Cu2CdSnSe4 (Aem2)

This crystal was built from Cu2ZnSnSe4 (I-4) by replacing Zn by Cd, then rearranging the Cu and Sn atoms into a pattern of space group Aem2.

We optimised the atoms and lattice with plane-wave r2SCAN in VASP, keeping the symmetry. For comparison we relaxed it with PBEsol (VASP) and the machine-learned potential PET-OMAD-S.

Computing times, on virtual CPUs of a shared Intel Xeon server
Method | k-points | One run
r2SCAN (VASP) | 5×5×4 | not given
r2SCAN (GPAW) | 5×5×4 | 23 min on 8 CPUs
PBEsol (VASP) | 5×5×4 | not given
TASK (VASP) | 5×5×4 | not given
HSE06 (VASP) | 3×3×2 | not given
PET-OMAD-S | n/a | under 1 s on 1 CPU
One run is the wall time to compute the 16-atom cell from scratch, at fixed geometry with those k-points, plus any analysis of its bands, orbitals and charges, which differs between methods.

The density of states is a broadened average over interpolated bands, and can be 20% or more from the value at the Fermi level itself.

The crystal is orthorhombic (Aem2). Its primitive cell in extended XYZ format, in Å:
16
Lattice="-2.9358 2.9358 -5.7819 2.9358 -2.9358 -5.7819 -5.8439 -5.8439 0" pbc="T T T"
Cu -5.783 -5.783 -0.007
Cu -2.983 -2.983 -5.789
Cu -2.915 -5.851 -8.556
Cu -5.851 -2.915 -8.556
Sn 0.007 -2.929 -3.014
Sn -2.929 0.007 -3.014
Cd -5.647 -5.647 -5.775
Cd -3.118 -3.118 -11.557
Se -7.315 -4.148 -4.323
Se -1.682 -4.386 -4.323
Se -4.23 -4.23 -7.363
Se -1.398 -1.398 -1.331
Se -4.386 -1.682 -4.323
Se -4.148 -7.315 -4.323
Se -4.536 -4.536 -1.581
Se -1.524 -1.524 -7.113

At 0 K, PET-OMAD-S finds no imaginary vibration at the zone centre. In r2SCAN another ordering, of space group Fmm2, lies 69 meV/atom lower.

Property | r2SCAN | PBEsol | PET-OMAD-S
Formation energy (eV/atom) | −0.384 | −0.282 | −0.281
Volume per atom (Å³) | 24.80 | 24.25 | 24.15
Bulk modulus (GPa) | n/a | n/a | 57
Density of states within 0.4 eV of E_F (states/eV per atom) | 0.27 | 0.32 | n/a

It has no band gap in r2SCAN, and the states at the Fermi level are mainly Se p and Cu d.

A sample of this composition has been made, with a cell that fits I-42m (Wang et al., 2015).